Cu4N (Pm-3m)

Cu4N was built from Co4N (Pm-3m) by replacing Co by Cu.

We optimised the atoms and lattice with plane-wave r2SCAN in VASP, keeping the symmetry. For comparison we relaxed it with PBEsol (VASP), the machine-learned potential MACE-MPA-0 and TM (VASP).

Computing times, on virtual CPUs of a shared Intel Xeon server
Method | k-points | One run
r2SCAN (VASP) | 10×10×10 | 2.2 min on 1 CPU
PBEsol (VASP) | 10×10×10 | 37 s on 1 CPU
r2SCAN+SOC (VASP) | 10×10×10 | 4.6 min on 4 CPUs
TM (VASP) | 10×10×10 | 2.5 min on 1 CPU
revTPSS (VASP) | 10×10×10 | 2.9 min on 1 CPU
RPA@PBEsol (VASP) | n/a | 61 min on 16 CPUs
MACE-MPA-0 | n/a | under 1 s on 1 CPU
One run is the wall time to compute the 5-atom cell from scratch, at fixed geometry with those k-points, plus any analysis of its bands, orbitals and charges, which differs between methods. The RPA's time for a cell covers about twenty starts of its program, on the primitive cell and several k-meshes, which count as one run.

TM is Tao and Mo's meta-GGA, which comes from an expansion of the density matrix. The density of states is a broadened average over interpolated bands, and can be 20% or more from the value at the Fermi level itself.

The crystal is cubic, Pm-3m (No. 221), with a = 3.827 Å. Its sites are N 1b (1/2, 1/2, 1/2); Cu 1a (0, 0, 0), 3c (0, 1/2, 1/2).

At 0 K, PBEsol finds no imaginary vibration at the zone centre. In r2SCAN it is unstable against its elements. The RPA's numerical error is about 5 meV per atom in a crystal with a clear gap and 15 in one without (40 in a magnetic metal), or at times three times that, so it doesn't resolve smaller differences. In RPA@PBEsol (VASP), at the r2SCAN geometry and so with some strain energy, this crystal's formation energy from the elements is 0.296 eV/atom.

Property | r2SCAN | PBEsol | MACE-MPA-0 | TM
Formation energy (eV/atom) | 0.259 | 0.251 | 0.255 | 0.314
Volume per atom (Å³) | 11.21 | 11.02 | 11.46 | 11.01
Bulk modulus (GPa) | 159 | 165 | 143 | n/a
Density of states at E_F (states/eV per atom) | 0.33 | 0.34 | n/a | 0.34
Shear modulus (GPa) | 56 | 56 | 46 | n/a
Debye temperature from elasticity (K) | 395 | 396 | 362 | n/a
Highest phonon at Γ (cm⁻¹) | n/a | 623 | 557 | n/a

It has no band gap in r2SCAN. The hybrid HSE06 in the program VASP has no result, as it failed a test of convergence.